Relaxed structures: Cu2HgSnSe4

One point defect at a time was put into Cu2HgSnSe4: Cu vacancy; Sn-on-Se antisite; Se-on-Sn antisite. The perfect cell has 32 atoms. Its lattice was held, and the atoms relaxed.

A neutral Cu vacancy in Cu2HgSnSe4 (I-42m), 32-atom cell, relaxed in r2SCAN:
{"group": "I-4", "cell": {"a": 8.293, "c": 22.97}, "sites": [["Cu", "2a", 0, 0, 0], ["Cu", "2b", 0, 0, 0.5], ["Cu", "2c", 0, 0.5, 0.25], ["Cu", "4e", 0, 0, 0.2453], ["Cu", "4f", 0, 0.5, 0.5013], ["Hg", "8g", 0.2368, 0.2504, 0.8716], ["Se", "8g", 0.0035, 0.2512, 0.0543], ["Se", "8g", 0.0048, 0.7515, 0.3044], ["Se", "8g", 0.0082, 0.2489, 0.5553], ["Se", "8g", 0.0154, 0.7433, 0.8022], ["Sn", "8g", 0.2459, 0.2496, 0.1257]]}

A neutral Cu vacancy in Cu2HgSnSe4 (I-42m), 32-atom cell, relaxed in PBE:
{"group": "I-4", "cell": {"a": 8.389, "c": 23.243}, "sites": [["Cu", "2a", 0, 0, 0], ["Cu", "2b", 0, 0, 0.5], ["Cu", "2c", 0, 0.5, 0.25], ["Cu", "4e", 0, 0, 0.2447], ["Cu", "4f", 0, 0.5, 0.5014], ["Hg", "8g", 0.2377, 0.25, 0.8719], ["Se", "8g", 0.003, 0.2512, 0.0538], ["Se", "8g", 0.0043, 0.7517, 0.3038], ["Se", "8g", 0.0076, 0.249, 0.5549], ["Se", "8g", 0.0142, 0.7438, 0.8021], ["Sn", "8g", 0.2457, 0.2495, 0.1258]]}

A neutral Sn-on-Se antisite in Cu2HgSnSe4 (I-42m), 32-atom cell, relaxed in r2SCAN:
32
Lattice="5.864 -5.864 0 -5.864 -5.864 0 0 5.864 -11.4848" pbc="T T T"
Hg 0.187 -5.677 -11.41
Se -1.477 -1.477 -9.988
Se 4.36 -1.504 -10.021
Se 1.521 1.521 -9.875
Sn 1.461 -4.403 -9.386
Cu 2.927 -0.099 -8.749
Cu -0.099 2.927 -8.749
Cu -0.302 -2.793 -8.376
Cu -2.793 -0.302 -8.376
Se 1.394 -1.418 -7.405
Se -1.418 1.394 -7.405
Se -1.563 -4.517 -7.343
Se -4.517 -1.563 -7.343
Hg 2.945 -2.919 -5.796
Sn 0 -5.864 -5.746
Sn 0.068 0.068 -5.727
Hg -2.914 -2.914 -5.63
Se -1.431 -7.295 -4.152
Se 1.444 -4.42 -4.165
Se -1.378 -1.378 -4.134
Se -4.418 -4.418 -4.029
Cu -0.012 -8.759 -2.852
Cu -2.895 -5.876 -2.852
Cu 2.958 -5.832 -2.923
Cu 0.032 -2.906 -2.923
Se 1.555 -7.351 -1.689
Se 4.369 -4.36 -1.657
Se -1.487 -4.309 -1.689
Se 1.504 -1.495 -1.657
Hg 0.099 -5.765 -0.149
Sn 2.916 -2.948 -0.07
Sn -3.036 -3.036 -0.009

A neutral Sn-on-Se antisite in Cu2HgSnSe4 (I-42m), 32-atom cell, relaxed in PBE:
32
Lattice="5.9322 -5.9322 0 -5.9322 -5.9322 0 0 5.9322 -11.6214" pbc="T T T"
Hg 0.189 -5.744 -11.533
Se -1.489 -1.489 -10.112
Se 4.407 -1.526 -10.129
Se 1.533 1.533 -9.984
Sn 1.474 -4.458 -9.439
Cu 2.957 -0.101 -8.86
Cu -0.101 2.957 -8.86
Cu -0.33 -2.801 -8.466
Cu -2.801 -0.33 -8.466
Se -1.577 -4.569 -7.453
Se -4.569 -1.577 -7.453
Se 1.419 -1.449 -7.509
Se -1.449 1.419 -7.509
Hg 2.968 -2.964 -5.854
Sn 0.004 -5.928 -5.805
Sn 0.057 0.057 -5.8
Hg -2.944 -2.944 -5.72
Se -1.455 -7.387 -4.193
Se 1.467 -4.465 -4.184
Se -1.407 -1.407 -4.169
Se -4.46 -4.46 -4.087
Cu -0.002 -8.863 -2.901
Cu -2.93 -5.934 -2.901
Cu 3.004 -5.898 -2.947
Cu 0.034 -2.928 -2.947
Se 1.571 -7.435 -1.715
Se -1.503 -4.361 -1.715
Se 4.44 -4.409 -1.683
Se 1.523 -1.492 -1.683
Hg 0.107 -5.825 -0.158
Sn 2.948 -2.984 -0.077
Sn -3.084 -3.084 -0.009

A neutral Se-on-Sn antisite in Cu2HgSnSe4 (I-42m), 32-atom cell, relaxed in r2SCAN:
{"group": "I-4m2", "cell": {"a": 8.293, "c": 22.97}, "sites": [["Cu", "16j", 0.2489, 0.2495, 0.8754], ["Hg", "4e", 0, 0, 0.251], ["Hg", "4f", 0, 0.5, 0.5051], ["Se", "2b", 0, 0, 0.5], ["Se", "8i", 0, 0.2413, 0.5743], ["Se", "8i", 0, 0.2453, 0.0696], ["Se", "8i", 0, 0.2563, 0.8206], ["Se", "8i", 0, 0.2586, 0.3209], ["Sn", "2a", 0, 0, 0], ["Sn", "2c", 0, 0.5, 0.25], ["Sn", "2d", 0, 0.5, 0.75]]}

A neutral Se-on-Sn antisite in Cu2HgSnSe4 (I-42m), 32-atom cell, relaxed in PBE:
{"group": "I-4m2", "cell": {"a": 8.389, "c": 23.243}, "sites": [["Cu", "16j", 0.2494, 0.2495, 0.8753], ["Hg", "4e", 0, 0, 0.2505], ["Hg", "4f", 0, 0.5, 0.5045], ["Se", "2b", 0, 0, 0.5], ["Se", "8i", 0, 0.2411, 0.574], ["Se", "8i", 0, 0.2461, 0.0702], ["Se", "8i", 0, 0.2562, 0.8214], ["Se", "8i", 0, 0.2572, 0.3212], ["Sn", "2a", 0, 0, 0], ["Sn", "2c", 0, 0.5, 0.25], ["Sn", "2d", 0, 0.5, 0.75]]}
